Relaxed structures: Sn

Films of Sn with (110) faces were cut to different thicknesses. Each has the bulk's composition, and bare surfaces. The in-plane lattice was held at the bulk's, and all atoms relaxed.

The (110) surface of Sn (I41/amd), 10.3 Å film, relaxed in PBEsol (GPAW):
5
Lattice="3.1605 0 0 -1.5803 4.1092 0 0 0 21.2426" pbc="T T F"
Sn -0.79 2.055 6.596
Sn 1.58 0 8.539
Sn 0.79 2.055 10.621
Sn 0 0 12.704
Sn -0.79 2.055 14.646
